Relaxed structures: In4PAs3

In In4PAs3, a fraction x of the In atoms was replaced by Al. Every composition used one cell of 8 atoms with 4 of these sites, and the atoms and the lattice relaxed.

AlIn3PAs3 (Pm), relaxed in PBE (VASP):
{"group": "Pm", "cell": {"a": 6.001, "b": 4.252, "c": 8.5, "beta": 90.1}, "sites": [["Al", "1a", 0.993, 0, 0.7429], ["As", "1a", 0.7616, 0, 0.987], ["As", "1b", 0.2185, 0.5, 0.7455], ["As", "1b", 0.2604, 0.5, 0.2536], ["In", "1a", 0.9976, 0, 0.2568], ["In", "1b", 0.496, 0.5, 0.9903], ["In", "1b", 0.5123, 0.5, 0.5103], ["P", "1a", 0.7606, 0, 0.5136]]}

Al2In2PAs3 (Pmm2), relaxed in PBE (VASP):
{"group": "Pmm2", "cell": {"a": 4.157, "b": 8.347, "c": 5.895}, "sites": [["Al", "1c", 0.5, 0, 0.496], ["Al", "1d", 0.5, 0.5, 0.5122], ["As", "1a", 0, 0, 0.7289], ["As", "2h", 0.5, 0.2536, 0.2725], ["In", "2g", 0, 0.2564, 0.9953], ["P", "1b", 0, 0.5, 0.7273]]}

Al3InPAs3 (Pmm2), relaxed in PBE (VASP):
{"group": "Pmm2", "cell": {"a": 4.095, "b": 8.166, "c": 5.783}, "sites": [["Al", "1c", 0.5, 0, 0.4957], ["Al", "2g", 0, 0.2498, 0.9958], ["As", "1a", 0, 0, 0.7424], ["As", "2h", 0.5, 0.2405, 0.2385], ["In", "1d", 0.5, 0.5, 0.5129], ["P", "1b", 0, 0.5, 0.7803]]}

Al4PAs3 (Pmm2), relaxed in PBE (VASP):
{"group": "Pmm2", "cell": {"a": 4.014, "b": 8.031, "c": 5.666}, "sites": [["Al", "1c", 0.5, 0, 0.4959], ["Al", "1d", 0.5, 0.5, 0.513], ["Al", "2g", 0, 0.2571, 0.9954], ["As", "1a", 0, 0, 0.7505], ["As", "2h", 0.5, 0.2541, 0.25], ["P", "1b", 0, 0.5, 0.7497]]}
